Relaxed structures: Ba2BiTaO6

One point defect at a time was put into Ba2BiTaO6: Bi-on-Ta antisite; Ta-on-Bi antisite; O interstitial. The perfect cell has 40 atoms. Its lattice was held, and the atoms relaxed.

A neutral Bi-on-Ta antisite in Ba2BiTaO6 (R-3), 40-atom cell, relaxed in r2SCAN:
{"group": "R-3", "cell": {"a": 12.191, "c": 14.709}, "sites": [["Ba", "6c", 0, 0, 0.2512], ["Ba", "18f", 0.0057, 0.5021, 0.7492], ["Bi", "3a", 0, 0, 0], ["Bi", "3b", 0, 0, 0.5], ["Bi", "9e", 0, 0.5, 0], ["O", "18f", 0.009, 0.2817, 0.7619], ["O", "18f", 0.02, 0.7875, 0.7508], ["O", "18f", 0.0458, 0.8864, 0.4177], ["O", "18f", 0.0714, 0.1818, 0.9121], ["Ta", "9d", 0, 0.5, 0.5]]}

A neutral Bi-on-Ta antisite in Ba2BiTaO6 (R-3), 40-atom cell, relaxed in PBEsol:
{"group": "R-3", "cell": {"a": 12.143, "c": 14.586}, "sites": [["Ba", "6c", 0, 0, 0.2527], ["Ba", "18f", 0.0066, 0.5024, 0.7493], ["Bi", "3a", 0, 0, 0], ["Bi", "3b", 0, 0, 0.5], ["Bi", "9e", 0, 0.5, 0], ["O", "18f", 0.0071, 0.2842, 0.764], ["O", "18f", 0.0221, 0.7922, 0.7487], ["O", "18f", 0.0419, 0.8817, 0.4165], ["O", "18f", 0.0705, 0.182, 0.9131], ["Ta", "9d", 0, 0.5, 0.5]]}

A neutral Ta-on-Bi antisite in Ba2BiTaO6 (R-3), 40-atom cell, spin-polarized, relaxed in r2SCAN:
{"group": "R-3", "cell": {"a": 12.191, "c": 14.709}, "sites": [["Ba", "6c", 0, 0, 0.2528], ["Ba", "18f", 0.0092, 0.5041, 0.7491], ["Bi", "9e", 0, 0.5, 0], ["O", "18f", 0.0047, 0.2732, 0.7667], ["O", "18f", 0.0249, 0.7828, 0.7461], ["O", "18f", 0.0416, 0.8913, 0.4212], ["O", "18f", 0.0806, 0.1694, 0.9153], ["Ta", "3a", 0, 0, 0], ["Ta", "3b", 0, 0, 0.5], ["Ta", "9d", 0, 0.5, 0.5]]}

A neutral Ta-on-Bi antisite in Ba2BiTaO6 (R-3), 40-atom cell, spin-polarized, relaxed in PBEsol (doubtful):
{"group": "R-3", "cell": {"a": 12.143, "c": 14.586}, "sites": [["Ba", "6c", 0, 0, 0.2536], ["Ba", "18f", 0.0095, 0.5036, 0.7492], ["Bi", "9e", 0, 0.5, 0], ["O", "18f", 0.0022, 0.2753, 0.7688], ["O", "18f", 0.0268, 0.7872, 0.7441], ["O", "18f", 0.0369, 0.8875, 0.4205], ["O", "18f", 0.0795, 0.1668, 0.9173], ["Ta", "3a", 0, 0, 0], ["Ta", "3b", 0, 0, 0.5], ["Ta", "9d", 0, 0.5, 0.5]]}

A neutral O interstitial in Ba2BiTaO6 (R-3), 40-atom cell, relaxed in r2SCAN:
41
Lattice="6.0956 -3.5193 4.9031 0 7.0386 4.9031 -6.0956 -3.5193 4.9031" pbc="T T T"
Ta 0.046 3.475 2.56
O 2.706 -0.16 3.59
O -1.667 -2.279 3.679
Ba -0.031 -0.038 3.769
O -0.908 2.434 3.902
Bi -3.059 1.722 4.948
Bi 2.978 1.806 4.875
Ba 2.873 -1.946 6.036
Ba -3.095 -1.73 6.144
O -1.641 0.516 6.092
O 4.185 -4.316 6.166
O 0.225 -1.622 6.242
O -5.844 -1.54 6.246
O 1.077 1.059 6.185
Ba -0.068 3.507 6.177
O 1.546 5.779 6.168
O -1.755 -4.215 6.291
O -2.831 3.606 6.277
O -4.564 1.019 6.374
O 4.145 0.22 6.786
Ta -0.088 0.009 7.357
Ta 3.006 5.256 7.352
O 2.63 -3.667 8.429
O -1.483 -1.028 8.373
O -0.486 1.673 8.41
O -4.475 4.244 8.449
Ba -0.053 -3.554 8.488
O -4.446 -0.536 8.538
O 5.822 1.671 8.465
O 1.799 4.215 8.504
O -1.545 -5.859 8.559
O 1.293 -0.454 8.615
Ba -3.129 1.785 8.587
Ba 2.966 1.768 8.67
Bi -0.117 3.456 9.807
Bi 6.038 3.517 9.807
O -1.002 -2.61 10.812
Ba 0.009 -0.042 11.071
O -2.726 0.149 11.117
O 1.443 2.299 11.05
Ta 2.973 1.738 12.277

A neutral O interstitial in Ba2BiTaO6 (R-3), 40-atom cell, relaxed in PBEsol:
41
Lattice="6.0717 -3.5055 4.862 0 7.011 4.862 -6.0717 -3.5055 4.862" pbc="T T T"
Ta 0.046 3.47 2.539
O 2.633 -0.156 3.578
O -1.643 -2.222 3.666
Ba -0.035 -0.028 3.75
O -0.913 2.408 3.884
Bi 2.958 1.784 4.845
Bi 6.018 -3.511 4.884
Bi -3.047 1.727 4.882
Ba 2.87 -1.953 5.962
O -1.622 0.473 6.022
O 4.161 -4.28 6.095
Ba -3.083 -1.708 6.095
O 1.083 1.079 6.136
Ba -0.068 3.48 6.122
O 1.513 5.713 6.104
O 0.284 -1.622 6.177
O -5.786 -1.542 6.203
O -2.771 3.593 6.226
O -1.786 -4.137 6.254
O -4.555 1.041 6.35
O 4.125 0.198 6.713
Ta -0.089 0.002 7.296
Ta 2.997 5.239 7.29
O 2.586 -3.64 8.342
O -1.459 -1.077 8.275
O -0.525 1.66 8.332
Ba -0.056 -3.542 8.395
O 5.747 1.671 8.389
O -4.431 4.195 8.372
O 1.798 4.163 8.438
O -1.54 -5.781 8.507
O -4.437 -0.5 8.497
Ba -3.124 1.781 8.519
O 1.3 -0.426 8.576
Ba 2.959 1.753 8.6
Bi -0.115 3.453 9.713
O -1.002 -2.619 10.696
O 1.428 2.258 10.946
Ba 0.02 -0.058 10.987
O -2.661 0.164 11.024
Ta 2.961 1.732 12.17
